NaLi5CdBr8 (Immm)

NaLi5CdBr8 was built from Na6CdCl8 (Fm-3m) by replacing Cl by Br, then replacing 83.3% of the Na by Li in an ordered pattern.

How was it computed?
The DFT code relaxed the cell in PBEsol, with the DFT code's soft PAW datasets, plane waves to 420 eV, Gaussian smearing of 0.02 eV. A copy was also relaxed with the machine-learned potential SevenNet-l3i5+D3(BJ).

Computing times, on virtual CPUs of a shared Intel Xeon (Granite Rapids) server
Method | k-points | One run
PBEsol | 4×4×4 | 61 s on 1 CPU
SevenNet-l3i5+D3(BJ) | n/a | under 1 s on 1 CPU
One run is the wall time to compute the 15-atom cell from scratch, at fixed geometry with those k-points, plus any analysis of its bands, orbitals and charges, which differs between methods.

The formation energy's elemental references include the Br2 molecule.

Where are the atoms?
data_NaLi5CdBr8
_symmetry_space_group_name_H-M 'Immm'
_symmetry_Int_Tables_number 71
_cell_length_a 7.771
_cell_length_b 7.883
_cell_length_c 11.068
_cell_angle_alpha 90
_cell_angle_beta 90
_cell_angle_gamma 90
loop_
_atom_site_label
_atom_site_fract_x
_atom_site_fract_y
_atom_site_fract_z
Li1 0.25 0.25 0.25
Li2 0.5 0 0
Na1 0 0.5 0
Br1 0 0 0.2492
Br2 0.5 0 0.2428
Br3 0.2563 0.2408 0
Cd1 0 0 0

What is known of its stability?
At 0 K, PBEsol finds no imaginary vibration at the zone centre. Its PBEsol energy of mixing from Na6CdBr8 and Li6CdBr8 in the Fm-3m structure is +7 meV/atom.

What does the calculation predict?
Band gap (eV): PBEsol gives 3.21
Formation energy (eV/atom): PBEsol gives −1.528, SevenNet-l3i5+D3(BJ) gives −1.614
Volume per atom (Å³): PBEsol gives 22.60, SevenNet-l3i5+D3(BJ) gives 22.47
Mean static permittivity: PBEsol gives 12.7
Bulk modulus (GPa): PBEsol gives 24, SevenNet-l3i5+D3(BJ) gives 28
Harmonic-mean electron mass (m_e): PBEsol gives 0.357

In PBEsol the gap is direct; the valence edge is mainly Br p; the conduction edge is mainly Cd s and Br p.